Relaxed structures: Zr5AlSb3

In Zr5AlSb3, one Al atom in 4 was replaced by Si, Sn or Hg. All runs used one cell of 36 atoms, in which the atoms and the lattice relaxed.

Zr5AlSb3 (P63/mcm), relaxed in r2SCAN:
{"group": "P6_3/mcm", "cell": {"a": 8.688, "c": 5.846}, "sites": [["Al", "2b", 0, 0, 0], ["Sb", "6g", 0, 0.3875, 0.75], ["Zr", "4d", "1/3", "2/3", 0], ["Zr", "6g", 0, 0.2701, 0.25]]}

Zr5AlSb3 (P63/mcm), relaxed in PBEsol:
{"group": "P6_3/mcm", "cell": {"a": 8.596, "c": 5.795}, "sites": [["Al", "2b", 0, 0, 0], ["Sb", "6g", 0, 0.3869, 0.75], ["Zr", "4d", "1/3", "2/3", 0], ["Zr", "6g", 0, 0.2713, 0.25]]}

Zr5AlSb3 (P63/mcm), relaxed in HSE06:
{"group": "P6_3/mcm", "cell": {"a": 8.646, "c": 5.82}, "sites": [["Al", "2b", 0, 0, 0], ["Sb", "6g", 0, 0.388, 0.75], ["Zr", "4d", "1/3", "2/3", 0], ["Zr", "6g", 0, 0.27, 0.25]]}

Zr5AlSb3 (P63/mcm), relaxed in HISS:
{"group": "P6_3/mcm", "cell": {"a": 8.633, "c": 5.807}, "sites": [["Al", "2b", 0, 0, 0], ["Sb", "6g", 0, 0.3883, 0.75], ["Zr", "4d", "1/3", "2/3", 0], ["Zr", "6g", 0, 0.2697, 0.25]]}

Si substituting for Al in Zr5AlSb3 (P63/mcm), 1 in 4, relaxed in r2SCAN:
{"group": "P-31m", "cell": {"a": 8.68, "c": 11.676}, "sites": [["Al", "1b", 0, 0, 0.5], ["Al", "2e", 0, 0, 0.2526], ["Sb", "6k", 0, 0.3866, 0.3749], ["Sb", "6k", 0, 0.3924, 0.8736], ["Si", "1a", 0, 0, 0], ["Zr", "2c", "1/3", "2/3", 0], ["Zr", "2d", "1/3", "2/3", 0.5], ["Zr", "4h", "1/3", "2/3", 0.2504], ["Zr", "6k", 0, 0.2639, 0.1215], ["Zr", "6k", 0, 0.2712, 0.6252]]}

Si substituting for Al in Zr5AlSb3 (P63/mcm), 1 in 4, relaxed in PBEsol:
{"group": "P-31m", "cell": {"a": 8.588, "c": 11.572}, "sites": [["Al", "1b", 0, 0, 0.5], ["Al", "2e", 0, 0, 0.2523], ["Sb", "6k", 0, 0.3859, 0.3747], ["Sb", "6k", 0, 0.3917, 0.8736], ["Si", "1a", 0, 0, 0], ["Zr", "2c", "1/3", "2/3", 0], ["Zr", "2d", "1/3", "2/3", 0.5], ["Zr", "4h", "1/3", "2/3", 0.2504], ["Zr", "6k", 0, 0.265, 0.1213], ["Zr", "6k", 0, 0.2722, 0.6252]]}

Si substituting for Al in Zr5AlSb3 (P63/mcm), 1 in 4, relaxed in HSE06:
{"group": "P-31m", "cell": {"a": 8.638, "c": 11.622}, "sites": [["Al", "1b", 0, 0, 0.5], ["Al", "2e", 0, 0, 0.2521], ["Sb", "6k", 0, 0.3871, 0.375], ["Sb", "6k", 0, 0.3929, 0.8736], ["Si", "1a", 0, 0, 0], ["Zr", "2c", "1/3", "2/3", 0], ["Zr", "2d", "1/3", "2/3", 0.5], ["Zr", "4h", "1/3", "2/3", 0.2504], ["Zr", "6k", 0, 0.2641, 0.1212], ["Zr", "6k", 0, 0.271, 0.6253]]}

Si substituting for Al in Zr5AlSb3 (P63/mcm), 1 in 4, relaxed in HISS:
{"group": "P-31m", "cell": {"a": 8.624, "c": 11.597}, "sites": [["Al", "1b", 0, 0, 0.5], ["Al", "2e", 0, 0, 0.252], ["Sb", "6k", 0, 0.3874, 0.3751], ["Sb", "6k", 0, 0.3932, 0.8736], ["Si", "1a", 0, 0, 0], ["Zr", "2c", "1/3", "2/3", 0], ["Zr", "2d", "1/3", "2/3", 0.5], ["Zr", "4h", "1/3", "2/3", 0.2504], ["Zr", "6k", 0, 0.2639, 0.1212], ["Zr", "6k", 0, 0.2707, 0.6254]]}

Sn substituting for Al in Zr5AlSb3 (P63/mcm), 1 in 4, relaxed in r2SCAN:
{"group": "P-31m", "cell": {"a": 8.722, "c": 11.721}, "sites": [["Al", "1b", 0, 0, 0.5], ["Al", "2e", 0, 0, 0.2533], ["Sb", "6k", 0, 0.3874, 0.8744], ["Sb", "6k", 0, 0.3882, 0.3761], ["Sn", "1a", 0, 0, 0], ["Zr", "2c", "1/3", "2/3", 0], ["Zr", "2d", "1/3", "2/3", 0.5], ["Zr", "4h", "1/3", "2/3", 0.2503], ["Zr", "6k", 0, 0.2704, 0.6248], ["Zr", "6k", 0, 0.2757, 0.129]]}

Sn substituting for Al in Zr5AlSb3 (P63/mcm), 1 in 4, relaxed in PBEsol:
{"group": "P-31m", "cell": {"a": 8.627, "c": 11.617}, "sites": [["Al", "1b", 0, 0, 0.5], ["Al", "2e", 0, 0, 0.2531], ["Sb", "6k", 0, 0.3865, 0.8745], ["Sb", "6k", 0, 0.3874, 0.3761], ["Sn", "1a", 0, 0, 0], ["Zr", "2c", "1/3", "2/3", 0], ["Zr", "2d", "1/3", "2/3", 0.5], ["Zr", "4h", "1/3", "2/3", 0.2503], ["Zr", "6k", 0, 0.2717, 0.6249], ["Zr", "6k", 0, 0.2768, 0.1287]]}

Sn substituting for Al in Zr5AlSb3 (P63/mcm), 1 in 4, relaxed in HSE06:
{"group": "P-31m", "cell": {"a": 8.681, "c": 11.665}, "sites": [["Al", "1b", 0, 0, 0.5], ["Al", "2e", 0, 0, 0.253], ["Sb", "6k", 0, 0.3878, 0.8744], ["Sb", "6k", 0, 0.3887, 0.3761], ["Sn", "1a", 0, 0, 0], ["Zr", "2c", "1/3", "2/3", 0], ["Zr", "2d", "1/3", "2/3", 0.5], ["Zr", "4h", "1/3", "2/3", 0.2503], ["Zr", "6k", 0, 0.2703, 0.6249], ["Zr", "6k", 0, 0.2757, 0.1289]]}

Sn substituting for Al in Zr5AlSb3 (P63/mcm), 1 in 4, relaxed in HISS:
{"group": "P-31m", "cell": {"a": 8.667, "c": 11.639}, "sites": [["Al", "1b", 0, 0, 0.5], ["Al", "2e", 0, 0, 0.2528], ["Sb", "6k", 0, 0.3882, 0.8744], ["Sb", "6k", 0, 0.3891, 0.3761], ["Sn", "1a", 0, 0, 0], ["Zr", "2c", "1/3", "2/3", 0], ["Zr", "2d", "1/3", "2/3", 0.5], ["Zr", "4h", "1/3", "2/3", 0.2503], ["Zr", "6k", 0, 0.2699, 0.6249], ["Zr", "6k", 0, 0.2754, 0.1289]]}

Hg substituting for Al in Zr5AlSb3 (P63/mcm), 1 in 4, relaxed in r2SCAN:
{"group": "P-31m", "cell": {"a": 8.705, "c": 11.73}, "sites": [["Al", "1b", 0, 0, 0.5], ["Al", "2e", 0, 0, 0.2508], ["Hg", "1a", 0, 0, 0], ["Sb", "6k", 0, 0.3832, 0.8756], ["Sb", "6k", 0, 0.389, 0.3756], ["Zr", "2c", "1/3", "2/3", 0], ["Zr", "2d", "1/3", "2/3", 0.5], ["Zr", "4h", "1/3", "2/3", 0.25], ["Zr", "6k", 0, 0.2692, 0.6248], ["Zr", "6k", 0, 0.2769, 0.1295]]}

Hg substituting for Al in Zr5AlSb3 (P63/mcm), 1 in 4, relaxed in PBEsol:
{"group": "P-31m", "cell": {"a": 8.614, "c": 11.621}, "sites": [["Al", "1b", 0, 0, 0.5], ["Al", "2e", 0, 0, 0.2499], ["Hg", "1a", 0, 0, 0], ["Sb", "6k", 0, 0.3825, 0.8757], ["Sb", "6k", 0, 0.3881, 0.3759], ["Zr", "2c", "1/3", "2/3", 0], ["Zr", "2d", "1/3", "2/3", 0.5], ["Zr", "4h", "1/3", "2/3", 0.25], ["Zr", "6k", 0, 0.2703, 0.6251], ["Zr", "6k", 0, 0.2784, 0.1291]]}

Hg substituting for Al in Zr5AlSb3 (P63/mcm), 1 in 4, relaxed in HSE06:
{"group": "P-31m", "cell": {"a": 8.664, "c": 11.678}, "sites": [["Al", "1b", 0, 0, 0.5], ["Al", "2e", 0, 0, 0.2504], ["Hg", "1a", 0, 0, 0], ["Sb", "6k", 0, 0.3834, 0.8757], ["Sb", "6k", 0, 0.3895, 0.3755], ["Zr", "2c", "1/3", "2/3", 0], ["Zr", "2d", "1/3", "2/3", 0.5], ["Zr", "4h", "1/3", "2/3", 0.25], ["Zr", "6k", 0, 0.2691, 0.6248], ["Zr", "6k", 0, 0.2771, 0.1294]]}

Hg substituting for Al in Zr5AlSb3 (P63/mcm), 1 in 4, relaxed in HISS:
{"group": "P-31m", "cell": {"a": 8.65, "c": 11.654}, "sites": [["Al", "1b", 0, 0, 0.5], ["Al", "2e", 0, 0, 0.2504], ["Hg", "1a", 0, 0, 0], ["Sb", "6k", 0, 0.3838, 0.8757], ["Sb", "6k", 0, 0.3899, 0.3755], ["Zr", "2c", "1/3", "2/3", 0], ["Zr", "2d", "1/3", "2/3", 0.5], ["Zr", "4h", "1/3", "2/3", 0.25], ["Zr", "6k", 0, 0.2687, 0.6248], ["Zr", "6k", 0, 0.2766, 0.1295]]}
